Relaxed structures: Hf2Zr3NbN6

In Hf2Zr3NbN6, one N atom in 12 (next to 1 Hf, 1 Nb and 4 Zr) was replaced by C, O or S. All runs used one cell of 24 atoms, in which the atoms and the lattice relaxed.

Hf2Zr3NbN6 (P2/m), relaxed in PBEsol (VASP):
{"group": "P2/m", "cell": {"a": 5.525, "b": 3.19, "c": 7.785, "beta": 90.01}, "sites": [["Hf", "2m", 0.3302, 0, 0.1658], ["N", "1a", 0, 0, 0], ["N", "1e", 0.5, 0.5, 0], ["N", "2m", 0.3409, 0, 0.6678], ["N", "2n", 0.1738, 0.5, 0.3317], ["Nb", "1c", 0, 0, 0.5], ["Zr", "1h", 0.5, 0.5, 0.5], ["Zr", "2n", 0.1627, 0.5, 0.8258]]}

Hf2Zr3NbN6 (P2/m), relaxed in r2SCAN (VASP):
{"group": "P2/m", "cell": {"a": 5.594, "b": 3.216, "c": 7.823, "beta": 90.19}, "sites": [["Hf", "2m", 0.3293, 0, 0.1642], ["N", "1a", 0, 0, 0], ["N", "1e", 0.5, 0.5, 0], ["N", "2m", 0.3479, 0, 0.6701], ["N", "2n", 0.1818, 0.5, 0.3261], ["Nb", "1c", 0, 0, 0.5], ["Zr", "1h", 0.5, 0.5, 0.5], ["Zr", "2n", 0.1608, 0.5, 0.8215]]}

C substituting for N (next to 1 Hf, 1 Nb and 4 Zr) in Hf2Zr3NbN6 (P2/m), 1 in 12, relaxed in PBEsol (VASP):
24
Lattice="0 -6.3944 0 5.5387 -3.1972 -0.0036 -0.0051 -3.1972 7.7971" pbc="T T T"
N 5.537 -9.592 0.02
N 2.773 -7.986 0.009
N 5.528 -6.394 -0.003
N 2.773 -4.803 0.009
Hf 1.833 -6.394 1.307
Hf 1.829 -3.197 1.293
Zr 4.639 -7.988 1.354
Zr 4.639 -4.8 1.354
N 0.958 -7.996 2.579
N 3.656 -6.394 2.586
N 0.958 -4.792 2.579
N 3.661 -3.197 2.572
Zr 2.761 -7.987 3.897
Nb 0.036 -6.394 3.904
Zr 2.761 -4.802 3.897
Nb 0.001 -3.197 3.89
N 1.878 -9.592 5.207
N 4.585 -8.001 5.205
C 1.855 -6.394 5.196
N 4.585 -4.788 5.205
Zr 0.898 -7.991 6.448
Zr 0.898 -4.798 6.448
Hf 3.701 -9.592 6.494
Hf 3.671 -6.394 6.479

O substituting for N (next to 1 Hf, 1 Nb and 4 Zr) in Hf2Zr3NbN6 (P2/m), 1 in 12, relaxed in PBEsol (VASP):
24
Lattice="0 -6.3794 0 5.5387 -3.1897 0.0043 0.006 -3.1897 7.7727" pbc="T T T"
N 0.01 -6.379 0.006
Zr 4.639 -7.968 1.35
Hf 1.826 -6.379 1.293
Zr 4.639 -4.79 1.35
Hf 1.822 -3.19 1.293
N 0.963 -7.952 2.6
N 3.649 -6.379 2.598
N 0.963 -4.807 2.6
N 3.642 -3.19 2.554
Nb 5.421 -9.569 3.864
Zr 2.806 -8.026 3.869
Zr 2.806 -4.733 3.869
Nb 0.022 -3.19 3.885
N 1.895 -9.569 5.199
N 4.574 -7.958 5.201
O 1.91 -6.379 5.189
N 4.574 -4.801 5.201
Zr 0.891 -8.009 6.439
Zr 0.891 -4.75 6.439
Hf 3.72 -9.569 6.481
Hf 3.78 -6.379 6.518
N 2.773 -7.966 7.764
N 0.016 -6.379 7.766
N 2.773 -4.793 7.764

S substituting for N (next to 1 Hf, 1 Nb and 4 Zr) in Hf2Zr3NbN6 (P2/m), 1 in 12, relaxed in PBEsol (VASP):
24
Lattice="0 -6.4598 0 5.5923 -3.2299 -0.0006 -0.0009 -3.2299 7.8945" pbc="T T T"
N 2.802 -8.063 0.007
N 5.585 -6.46 0.013
N 2.802 -4.856 0.007
N 5.581 -9.69 0.11
Hf 1.839 -6.46 1.345
Hf 1.839 -3.23 1.287
Zr 4.677 -8.077 1.361
Zr 4.677 -4.842 1.361
N 3.648 -3.23 2.464
N 0.966 -8.087 2.628
N 3.716 -6.46 2.618
N 0.966 -4.833 2.628
Nb 5.393 -9.69 3.826
Zr 2.912 -8.199 3.868
Zr 2.912 -4.721 3.868
Nb 0.024 -3.23 4.001
S 1.82 -6.46 5.208
N 4.636 -11.3 5.29
N 1.931 -9.69 5.274
N 4.636 -8.08 5.29
Hf 3.746 -9.69 6.565
Zr 0.866 -8.213 6.627
Zr 0.866 -4.707 6.627
Hf 3.851 -6.46 6.663

S substituting for N (next to 1 Hf, 1 Nb and 4 Zr) in Hf2Zr3NbN6 (P2/m), 1 in 12, relaxed in r2SCAN (VASP):
24
Lattice="0 -6.5089 0 5.6534 -3.2544 -0.0083 -0.0117 -3.2544 7.9605" pbc="T T T"
N 2.836 -8.126 0.005
N 5.641 -6.509 0.011
N 2.836 -4.892 0.005
N 5.626 -9.763 0.113
Hf 1.849 -6.509 1.337
Hf 1.846 -3.254 1.282
Zr 4.729 -8.148 1.389
Zr 4.729 -4.87 1.389
N 3.643 -3.254 2.458
N 1.009 -8.155 2.605
N 3.725 -6.509 2.612
N 1.009 -4.863 2.605
Nb 5.441 -9.763 3.839
Zr 2.951 -8.264 3.894
Zr 2.951 -4.754 3.894
Nb 0.027 -3.254 4.065
N 1.996 -9.763 5.323
S 1.842 -6.509 5.261
N 4.647 -11.38 5.369
N 4.647 -8.147 5.369
Hf 3.779 -9.763 6.622
Zr 0.864 -8.304 6.661
Hf 3.89 -6.509 6.729
Zr 0.864 -4.714 6.661
